Y4Zn2MgAl (P4/mmm)

This crystal was built from Y2ZnAl (P4/mmm) by making a 1 + 1 superlattice of Al and Mg (001) planes.

How was it computed?
We optimised the atoms and lattice with plane-wave r2SCAN in VASP, keeping the symmetry. We then ran the hybrid HSE06 (VASP) and PBEsol+SOC (GPAW) on the result. For comparison we relaxed it with PBEsol (VASP).

Computing times, on virtual CPUs of a shared AMD EPYC server
Method | k-points | One run
r2SCAN (VASP) | 10×10×3 | not given
r2SCAN (GPAW) | 10×10×3 | 3.4 min on 8 CPUs
PBEsol (VASP) | 10×10×3 | not given
PBEsol+SOC (GPAW) | 10×10×3 | 5 min on 4 CPUs
mBEEF (VASP) | 10×10×3 | not given
HSE06 (VASP) | 10×10×4 | not given
One run is the wall time to compute the 8-atom cell from scratch, at fixed geometry with those k-points, plus any analysis of its bands, orbitals and charges, which differs between methods. HSE06 (VASP) takes its exact exchange from every second k-point along each axis.

HSE06 tends to make a metal's bands too wide and its moments too large, so a GGA is often nearer to measurement. The density of states is a broadened average over interpolated bands, and can be 20% or more from the value at the Fermi level itself.

Where are the atoms?
Tetragonal, P4/mmm (No. 123), with a = 3.583 Å, c = 15.002 Å
Mg 1c (1/2, 1/2, 0)
Al 1d (1/2, 1/2, 1/2)
Zn 2h (1/2, 1/2, 0.2582)
Y 2g (0, 0, 0.1452), 2g (0, 0, 0.3775)

What does the calculation predict?
Property | Method and value
Formation energy (eV/atom) | r2SCAN gives −0.356, PBEsol gives −0.319
Volume per atom (Å³) | r2SCAN gives 24.08, PBEsol gives 23.24
Density of states within 0.4 eV of E_F (states/eV per atom) | r2SCAN gives 0.69, HSE06 gives 0.55, PBEsol gives 0.77, PBEsol+SOC gives 0.80

It has no band gap in r2SCAN, and the states at the Fermi level are mainly Y d. It has none in HSE06 either.

What is known of its stability?
At 0 K, the machine-learned potential PET-OMAD-S finds no imaginary vibration in a supercell of 32 atoms.